Relaxed structures: Co2OS

Hydrostatic pressure was applied to Co2OS. The atoms and the lattice relaxed at each pressure.

Co2OS (P-6m2), relaxed in PBE (Quantum ESPRESSO):
{"group": "P-6m2", "cell": {"a": 3.079, "c": 5.092}, "sites": [["Co", "2h", "1/3", "2/3", 0.2477], ["O", "1b", 0, 0, 0.5], ["S", "1e", "2/3", "1/3", 0]]}

Co2OS (P-6m2), relaxed in r2SCAN (VASP):
{"group": "P-6m2", "cell": {"a": 3.054, "c": 5.075}, "sites": [["Co", "2h", "1/3", "2/3", 0.2515], ["O", "1b", 0, 0, 0.5], ["S", "1e", "2/3", "1/3", 0]]}

Co2OS (P-6m2), relaxed in BLYP (SIESTA):
{"group": "P-6m2", "cell": {"a": 3.145, "c": 5.149}, "sites": [["Co", "2h", "1/3", "2/3", 0.2496], ["O", "1b", 0, 0, 0.5], ["S", "1e", "2/3", "1/3", 0]]}

Co2OS (P-6m2), at 2.5 GPa, relaxed in PBEsol (VASP):
{"group": "P-6m2", "cell": {"a": 3.021, "c": 5.005}, "sites": [["Co", "2h", "1/3", "2/3", 0.2485], ["O", "1b", 0, 0, 0.5], ["S", "1e", "2/3", "1/3", 0]]}

Co2OS (P-6m2), at 2.5 GPa, relaxed in PBE (Quantum ESPRESSO):
{"group": "P-6m2", "cell": {"a": 3.063, "c": 5.078}, "sites": [["Co", "2h", "1/3", "2/3", 0.248], ["O", "1b", 0, 0, 0.5], ["S", "1e", "2/3", "1/3", 0]]}

Co2OS (P-6m2), at 2.5 GPa, relaxed in BLYP (SIESTA):
{"group": "P-6m2", "cell": {"a": 3.13, "c": 5.134}, "sites": [["Co", "2h", "1/3", "2/3", 0.2497], ["O", "1b", 0, 0, 0.5], ["S", "1e", "2/3", "1/3", 0]]}

Co2OS (P-6m2), at 5 GPa, relaxed in PBEsol (VASP):
{"group": "P-6m2", "cell": {"a": 3.009, "c": 4.992}, "sites": [["Co", "2h", "1/3", "2/3", 0.2489], ["O", "1b", 0, 0, 0.5], ["S", "1e", "2/3", "1/3", 0]]}

Co2OS (P-6m2), at 5 GPa, relaxed in PBE (Quantum ESPRESSO):
{"group": "P-6m2", "cell": {"a": 3.05, "c": 5.063}, "sites": [["Co", "2h", "1/3", "2/3", 0.2483], ["O", "1b", 0, 0, 0.5], ["S", "1e", "2/3", "1/3", 0]]}

Co2OS (P-6m2), at 5 GPa, relaxed in BLYP (SIESTA):
{"group": "P-6m2", "cell": {"a": 3.114, "c": 5.119}, "sites": [["Co", "2h", "1/3", "2/3", 0.2499], ["O", "1b", 0, 0, 0.5], ["S", "1e", "2/3", "1/3", 0]]}

Co2OS (P-6m2), at 10 GPa, relaxed in PBEsol (VASP):
{"group": "P-6m2", "cell": {"a": 2.987, "c": 4.969}, "sites": [["Co", "2h", "1/3", "2/3", 0.2496], ["O", "1b", 0, 0, 0.5], ["S", "1e", "2/3", "1/3", 0]]}

Co2OS (P-6m2), at 10 GPa, relaxed in PBE (Quantum ESPRESSO):
{"group": "P-6m2", "cell": {"a": 3.024, "c": 5.036}, "sites": [["Co", "2h", "1/3", "2/3", 0.2488], ["O", "1b", 0, 0, 0.5], ["S", "1e", "2/3", "1/3", 0]]}

Co2OS (P-6m2), at 10 GPa, relaxed in r2SCAN (VASP):
{"group": "P-6m2", "cell": {"a": 3.004, "c": 5.019}, "sites": [["Co", "2h", "1/3", "2/3", 0.2522], ["O", "1b", 0, 0, 0.5], ["S", "1e", "2/3", "1/3", 0]]}

Co2OS (P-6m2), at 10 GPa, relaxed in BLYP (SIESTA):
{"group": "P-6m2", "cell": {"a": 3.087, "c": 5.082}, "sites": [["Co", "2h", "1/3", "2/3", 0.2505], ["O", "1b", 0, 0, 0.5], ["S", "1e", "2/3", "1/3", 0]]}
